Trigonal Cr2F3Cl3 from first principles

The starting structure is that of CrCl3 (R-3), with half of the Cl replaced by F in one ordered arrangement.

VASP relaxed the cell in rev-vdW-DF2, with PBE PAW potentials (F, Cl, Cr_pv), a 520 eV cutoff, Gaussian smearing of 0.02 eV. That geometry also served for LDA+U (GPAW; U = 3.7 eV on Cr 3d).

Computing times, on virtual CPUs of a shared server
Method | k-points | One run
rev-vdW-DF2 (VASP) | 6×6×6 | not given
LDA+U (GPAW) | 6×6×6 | 4.5 min on 2 CPUs
One run is the wall time to compute the 8-atom cell from scratch, at fixed geometry with those k-points, plus any analysis of its bands, orbitals and charges, which differs between methods.

In rev-vdW-DF2, the conduction edge lies off the points of symmetry and was only roughly located, which at times puts the electron mass 10% or more off. Bulk Cr2F3Cl3 was computed with parallel spins. At its relaxed geometry under rev-vdW-DF2, one antiparallel start ends within 15 meV per magnetic atom, so the true order is left open.

The crystal is trigonal (R3). Its primitive cell in extended XYZ format, in Å:
8
Lattice="2.8 1.6166 5.1218 -2.8 1.6166 5.1218 0 -3.2332 5.1218" pbc="T T T"
F 1.673 -0.343 6.257
F -1.133 -1.278 6.257
F -0.54 1.62 6.257
Cl 0.928 1.636 9.024
Cl 0.953 -1.622 9.024
Cl -1.881 -0.014 9.024
Cr 0 0 5.252
Cr 0 0 10.367

Cr has 3 Cl at 2.31 and 3 F at 1.98 Å.

Band gap (eV): rev-vdW-DF2 gives 1.45, LDA+U gives 2.73
Formation energy (eV/atom): rev-vdW-DF2 gives −1.899
Spin moment per atom (μB): rev-vdW-DF2 gives 0.75, LDA+U gives 0.75
Volume per atom (Å³): rev-vdW-DF2 gives 17.39
Harmonic-mean electron mass (m_e): rev-vdW-DF2 gives 4.292, LDA+U gives 4.775

In rev-vdW-DF2 the valence edge is mainly Cr d; the conduction edge is mainly Cr d.